Ti4NbN4 (I4/m)

The starting structure is a calculated one from the Alexandria database (agm006043495).

Method
Our DFT code relaxed the cell in r2SCAN, with our DFT code's soft PAW datasets, plane waves to 500 eV, Gaussian smearing of 0.1 eV. That geometry also served for the hybrid HSE06 (our DFT code). A copy was also relaxed with PBEsol (our DFT code).

Computing times, on virtual CPUs of a shared AMD EPYC server
Method | k-points | One run
r2SCAN (our DFT code) | 8×8×8 | 41 s on 1 CPU
r2SCAN (VASP) | 8×8×8 | not given
PBEsol (our DFT code) | 8×8×8 | 26 s on 1 CPU
r2SCAN+rVV10 (our DFT code) | 8×8×8 | 25 s on 1 CPU
HSE06 (our DFT code) | 8×8×8 | 57 s on 6 CPUs
HSE03 (our DFT code) | 8×8×8 | 52 s on 6 CPUs
One run is the wall time to compute the 9-atom cell from scratch, at fixed geometry with those k-points, plus any analysis of its bands, orbitals and charges, which differs between methods.

HSE06 tends to make a metal's bands too wide and its moments too large, so a GGA is often nearer to measurement. The density of states is a broadened average over interpolated bands, and can be 20% or more from the value at the Fermi level itself.

Properties
Formation energy (eV/atom): r2SCAN gives −1.717, PBEsol gives −1.718
Volume per atom (Å³): r2SCAN gives 10.66, PBEsol gives 10.46
Bulk modulus (GPa): PBEsol gives 265
Density of states at E_F (states/eV per atom): r2SCAN gives 0.45, HSE06 gives 0.33, PBEsol gives 0.49
Shear modulus (GPa): PBEsol gives 154
Debye temperature from elasticity (K): PBEsol gives 765

It has no band gap in r2SCAN, and the states at the Fermi level are mainly Ti d and Nb d. It has none in HSE06 or HSE03 either.

Stability
At 0 K, PBEsol finds no imaginary vibration at the zone centre.

Structure
The crystal is tetragonal (I4/m). Its primitive cell in JSON:
{"lattice_angstrom": [[-3.3537, -3.3537, -2.1318], [3.3537, 3.3537, -2.1318], [3.3537, -3.3537, 2.1318]], "species": ["N", "N", "N", "N", "Ti", "Ti", "Ti", "Ti", "Nb"], "fractional": [[0.8978, 0.6947, 0.5924], [0.1022, 0.3053, 0.4076], [0.6947, 0.1022, 0.7969], [0.3053, 0.8978, 0.2031], [0.808, 0.3965, 0.2045], [0.192, 0.6035, 0.7955], [0.3965, 0.192, 0.5885], [0.6035, 0.808, 0.4115], [0.0, 0.0, 0.0]]}